Relaxed structures: Cu4AlInS6

A uniaxial stress strained Cu4AlInS6 along [001]. Positive strain is tensile. Indices refer to the conventional cell of the ordered crystal (Cm). The atoms and the rest of the lattice relaxed, so that the only stress is the imposed one.

Cu4AlInS6 (Cm), relaxed in HISS:
{"group": "Cm", "cell": {"a": 6.577, "b": 11.386, "c": 6.584, "beta": 112.06}, "sites": [["Al", "2a", 0.498, 0, 0.5068], ["Cu", "4b", 0.0061, 0.1747, 0.5045], ["Cu", "4b", 0.4916, 0.1711, 0.996], ["In", "2a", 0.4864, 0.5, 0.0104], ["S", "2a", 0.3663, 0.5, 0.6112], ["S", "2a", 0.3869, 0, 0.1377], ["S", "4b", 0.3625, 0.3221, 0.1329], ["S", "4b", 0.3795, 0.1625, 0.6251]]}

Cu4AlInS6 (Cm), -2% uniaxial strain along [001], relaxed in r2SCAN:
{"group": "Cm", "cell": {"a": 6.504, "b": 11.464, "c": 6.395, "beta": 108.57}, "sites": [["Al", "2a", 0.0041, 0.5, 0.4912], ["Cu", "4b", 0.0009, 0.3316, 0.0016], ["Cu", "4b", 0.4965, 0.3269, 0.496], ["In", "2a", 0.011, 0, 0.9871], ["S", "2a", 0.1076, 0.5, 0.8672], ["S", "2a", 0.134, 0, 0.3966], ["S", "4b", 0.1274, 0.3358, 0.3738], ["S", "4b", 0.1384, 0.1808, 0.8659]]}

Cu4AlInS6 (Cm), -2% uniaxial strain along [001], relaxed in PBEsol:
{"group": "Cm", "cell": {"a": 6.452, "b": 11.376, "c": 6.345, "beta": 108.45}, "sites": [["Al", "2a", 0.0042, 0.5, 0.4903], ["Cu", "4b", 0.0009, 0.3322, 0.0018], ["Cu", "4b", 0.4969, 0.3279, 0.4958], ["In", "2a", 0.0112, 0, 0.9866], ["S", "2a", 0.1055, 0.5, 0.8697], ["S", "2a", 0.1308, 0, 0.3986], ["S", "4b", 0.1288, 0.3337, 0.3732], ["S", "4b", 0.1392, 0.1822, 0.865]]}

Cu4AlInS6 (Cm), -2% uniaxial strain along [001], relaxed in HISS:
{"group": "Cm", "cell": {"a": 6.569, "b": 11.466, "c": 6.449, "beta": 110.82}, "sites": [["Al", "2a", 0.0019, 0.5, 0.4925], ["Cu", "4b", 0.0061, 0.3289, 0.0013], ["Cu", "4b", 0.4929, 0.3255, 0.4934], ["In", "2a", 0.0119, 0, 0.9875], ["S", "2a", 0.1142, 0.5, 0.8662], ["S", "2a", 0.1354, 0, 0.3925], ["S", "4b", 0.1223, 0.3375, 0.3764], ["S", "4b", 0.1385, 0.1777, 0.868]]}

Cu4AlInS6 (Cm), -2% uniaxial strain along [001], relaxed in HSE06:
{"group": "Cm", "cell": {"a": 6.581, "b": 11.514, "c": 6.459, "beta": 110.23}, "sites": [["Al", "2a", 0.0025, 0.5, 0.492], ["Cu", "4b", 0.0046, 0.3299, 0.0013], ["Cu", "4b", 0.4937, 0.3261, 0.494], ["In", "2a", 0.0121, 0, 0.9871], ["S", "2a", 0.1124, 0.5, 0.8665], ["S", "2a", 0.1353, 0, 0.3939], ["S", "4b", 0.1235, 0.3371, 0.376], ["S", "4b", 0.1386, 0.1788, 0.8674]]}

Cu4AlInS6 (Cm), -1% uniaxial strain along [001], relaxed in r2SCAN:
{"group": "Cm", "cell": {"a": 6.513, "b": 11.41, "c": 6.46, "beta": 109.19}, "sites": [["Al", "2a", 0.0042, 0.5, 0.4917], ["Cu", "4b", 0.002, 0.3317, 0.0024], ["Cu", "4b", 0.4966, 0.327, 0.497], ["In", "2a", 0.0118, 0, 0.9884], ["S", "2a", 0.1076, 0.5, 0.8657], ["S", "2a", 0.1334, 0, 0.3954], ["S", "4b", 0.1264, 0.3356, 0.3731], ["S", "4b", 0.1381, 0.1808, 0.8654]]}

Cu4AlInS6 (Cm), -1% uniaxial strain along [001], relaxed in PBEsol:
{"group": "Cm", "cell": {"a": 6.459, "b": 11.326, "c": 6.409, "beta": 109.08}, "sites": [["Al", "2a", 0.0043, 0.5, 0.4911], ["Cu", "4b", 0.0021, 0.3321, 0.0025], ["Cu", "4b", 0.4969, 0.3278, 0.4967], ["In", "2a", 0.0123, 0, 0.9881], ["S", "2a", 0.1056, 0.5, 0.8685], ["S", "2a", 0.1301, 0, 0.3974], ["S", "4b", 0.1276, 0.3336, 0.3724], ["S", "4b", 0.1389, 0.1822, 0.8643]]}

Cu4AlInS6 (Cm), -1% uniaxial strain along [001], relaxed in HISS:
{"group": "Cm", "cell": {"a": 6.573, "b": 11.427, "c": 6.516, "beta": 111.45}, "sites": [["Al", "2a", 0.0019, 0.5, 0.4929], ["Cu", "4b", 0.0074, 0.3289, 0.0026], ["Cu", "4b", 0.4934, 0.3254, 0.4944], ["In", "2a", 0.0129, 0, 0.9886], ["S", "2a", 0.1137, 0.5, 0.8644], ["S", "2a", 0.1344, 0, 0.3907], ["S", "4b", 0.1213, 0.3375, 0.3757], ["S", "4b", 0.1381, 0.1778, 0.8675]]}

Cu4AlInS6 (Cm), -1% uniaxial strain along [001], relaxed in HSE06:
{"group": "Cm", "cell": {"a": 6.588, "b": 11.469, "c": 6.525, "beta": 110.89}, "sites": [["Al", "2a", 0.0024, 0.5, 0.4924], ["Cu", "4b", 0.0059, 0.3299, 0.0024], ["Cu", "4b", 0.4941, 0.3259, 0.4948], ["In", "2a", 0.0129, 0, 0.9882], ["S", "2a", 0.1121, 0.5, 0.8648], ["S", "2a", 0.1344, 0, 0.3923], ["S", "4b", 0.1225, 0.3371, 0.3754], ["S", "4b", 0.1382, 0.1789, 0.8669]]}

Cu4AlInS6 (Cm), +1% uniaxial strain along [001], relaxed in r2SCAN:
{"group": "Cm", "cell": {"a": 6.528, "b": 11.311, "c": 6.59, "beta": 110.34}, "sites": [["Al", "2a", 0.0044, 0.5, 0.4929], ["Cu", "4b", 0.0039, 0.3316, 0.004], ["Cu", "4b", 0.497, 0.3269, 0.4988], ["In", "2a", 0.0136, 0, 0.991], ["S", "2a", 0.1074, 0.5, 0.863], ["S", "2a", 0.1321, 0, 0.393], ["S", "4b", 0.1245, 0.3355, 0.3716], ["S", "4b", 0.1374, 0.1809, 0.8641]]}

Cu4AlInS6 (Cm), +1% uniaxial strain along [001], relaxed in PBEsol:
{"group": "Cm", "cell": {"a": 6.471, "b": 11.224, "c": 6.539, "beta": 110.21}, "sites": [["Al", "2a", 0.0048, 0.5, 0.4927], ["Cu", "4b", 0.0038, 0.3321, 0.004], ["Cu", "4b", 0.4976, 0.3276, 0.4985], ["In", "2a", 0.0142, 0, 0.9912], ["S", "2a", 0.1054, 0.5, 0.8659], ["S", "2a", 0.1291, 0, 0.3953], ["S", "4b", 0.1257, 0.3335, 0.3705], ["S", "4b", 0.1378, 0.1824, 0.8628]]}

Cu4AlInS6 (Cm), +1% uniaxial strain along [001], relaxed in HISS:
{"group": "Cm", "cell": {"a": 6.581, "b": 11.347, "c": 6.65, "beta": 112.6}, "sites": [["Al", "2a", 0.4977, 0, 0.5066], ["Cu", "4b", 0.0055, 0.1748, 0.5034], ["Cu", "4b", 0.4908, 0.1711, 0.9947], ["In", "2a", 0.4858, 0.5, 0.0095], ["S", "2a", 0.367, 0.5, 0.6131], ["S", "2a", 0.3875, 0, 0.1396], ["S", "4b", 0.363, 0.3219, 0.1334], ["S", "4b", 0.3802, 0.1625, 0.6258]]}

Cu4AlInS6 (Cm), +1% uniaxial strain along [001], relaxed in HSE06:
{"group": "Cm", "cell": {"a": 6.596, "b": 11.382, "c": 6.658, "beta": 112.02}, "sites": [["Al", "2a", 0.4974, 0, 0.5068], ["Cu", "4b", 0.0047, 0.1742, 0.503], ["Cu", "4b", 0.4922, 0.17, 0.9952], ["In", "2a", 0.4857, 0.5, 0.0097], ["S", "2a", 0.3671, 0.5, 0.6112], ["S", "2a", 0.389, 0, 0.139], ["S", "4b", 0.3629, 0.3209, 0.134], ["S", "4b", 0.379, 0.1629, 0.626]]}

Cu4AlInS6 (Cm), +2% uniaxial strain along [001], relaxed in r2SCAN:
{"group": "Cm", "cell": {"a": 6.535, "b": 11.264, "c": 6.656, "beta": 110.88}, "sites": [["Al", "2a", 0.4955, 0, 0.5065], ["Cu", "4b", 0.0027, 0.1732, 0.5004], ["Cu", "4b", 0.4951, 0.1685, 0.9953], ["In", "2a", 0.4856, 0.5, 0.0077], ["S", "2a", 0.3685, 0.5, 0.6082], ["S", "2a", 0.3928, 0, 0.1384], ["S", "4b", 0.363, 0.319, 0.1365], ["S", "4b", 0.3764, 0.1645, 0.6291]]}

Cu4AlInS6 (Cm), +2% uniaxial strain along [001], relaxed in PBEsol:
{"group": "Cm", "cell": {"a": 6.478, "b": 11.172, "c": 6.604, "beta": 110.74}, "sites": [["Al", "2a", 0.4949, 0, 0.5066], ["Cu", "4b", 0.0021, 0.1725, 0.5006], ["Cu", "4b", 0.4954, 0.1679, 0.9953], ["In", "2a", 0.4849, 0.5, 0.0073], ["S", "2a", 0.3715, 0.5, 0.6058], ["S", "2a", 0.3948, 0, 0.1354], ["S", "4b", 0.3627, 0.3176, 0.1379], ["S", "4b", 0.3752, 0.1666, 0.6303]]}

Cu4AlInS6 (Cm), +2% uniaxial strain along [001], relaxed in HISS:
{"group": "Cm", "cell": {"a": 6.585, "b": 11.308, "c": 6.716, "beta": 113.11}, "sites": [["Al", "2a", 0.4975, 0, 0.5064], ["Cu", "4b", 0.0049, 0.1749, 0.5021], ["Cu", "4b", 0.49, 0.1711, 0.9934], ["In", "2a", 0.4852, 0.5, 0.0086], ["S", "2a", 0.3677, 0.5, 0.615], ["S", "2a", 0.3881, 0, 0.1417], ["S", "4b", 0.3635, 0.3218, 0.1338], ["S", "4b", 0.3808, 0.1625, 0.6265]]}

Cu4AlInS6 (Cm), +2% uniaxial strain along [001], relaxed in HSE06:
{"group": "Cm", "cell": {"a": 6.599, "b": 11.339, "c": 6.725, "beta": 112.51}, "sites": [["Al", "2a", 0.4972, 0, 0.5066], ["Cu", "4b", 0.0042, 0.1743, 0.5018], ["Cu", "4b", 0.4913, 0.17, 0.9939], ["In", "2a", 0.485, 0.5, 0.0088], ["S", "2a", 0.3679, 0.5, 0.6131], ["S", "2a", 0.3895, 0, 0.1409], ["S", "4b", 0.3634, 0.3208, 0.1345], ["S", "4b", 0.3797, 0.1629, 0.6267]]}

Cu4AlInS6 (Cm), +2% uniaxial strain along [001], other dimensions held, relaxed in r2SCAN:
{"group": "Cm", "cell": {"a": 6.535, "b": 11.363, "c": 6.656, "beta": 110.15}, "sites": [["Al", "2a", 0.005, 0.5, 0.493], ["Cu", "4b", 0.004, 0.3315, 0.0044], ["Cu", "4b", 0.4979, 0.3266, 0.5003], ["In", "2a", 0.014, 0, 0.9922], ["S", "2a", 0.1069, 0.5, 0.8612], ["S", "2a", 0.1321, 0, 0.3918], ["S", "4b", 0.1242, 0.3357, 0.3708], ["S", "4b", 0.1366, 0.1806, 0.8638]]}

Cu4AlInS6 (Cm), +2% uniaxial strain along [001], other dimensions held, relaxed in PBEsol:
{"group": "Cm", "cell": {"a": 6.479, "b": 11.275, "c": 6.604, "beta": 110.02}, "sites": [["Al", "2a", 0.0055, 0.5, 0.4929], ["Cu", "4b", 0.0038, 0.3321, 0.0044], ["Cu", "4b", 0.4984, 0.3273, 0.4999], ["In", "2a", 0.0147, 0, 0.9925], ["S", "2a", 0.1049, 0.5, 0.8644], ["S", "2a", 0.129, 0, 0.3944], ["S", "4b", 0.1254, 0.3336, 0.3696], ["S", "4b", 0.137, 0.1821, 0.8624]]}

Cu4AlInS6 (Cm), +2% uniaxial strain along [001], other dimensions held, relaxed in HISS:
{"group": "Cm", "cell": {"a": 6.593, "b": 11.389, "c": 6.715, "beta": 112.39}, "sites": [["Al", "2a", 0.4969, 0, 0.5068], ["Cu", "4b", 0.0045, 0.1755, 0.5015], ["Cu", "4b", 0.4913, 0.1714, 0.994], ["In", "2a", 0.486, 0.5, 0.0083], ["S", "2a", 0.3664, 0.5, 0.6147], ["S", "2a", 0.388, 0, 0.1422], ["S", "4b", 0.3639, 0.3222, 0.1335], ["S", "4b", 0.38, 0.1623, 0.6266]]}

Cu4AlInS6 (Cm), +2% uniaxial strain along [001], other dimensions held, relaxed in HSE06:
{"group": "Cm", "cell": {"a": 6.609, "b": 11.427, "c": 6.724, "beta": 111.85}, "sites": [["Al", "2a", 0.4966, 0, 0.507], ["Cu", "4b", 0.0037, 0.1747, 0.5013], ["Cu", "4b", 0.4926, 0.1702, 0.9947], ["In", "2a", 0.4858, 0.5, 0.0086], ["S", "2a", 0.3667, 0.5, 0.6127], ["S", "2a", 0.3895, 0, 0.1412], ["S", "4b", 0.3638, 0.3212, 0.1342], ["S", "4b", 0.3789, 0.1627, 0.6267]]}
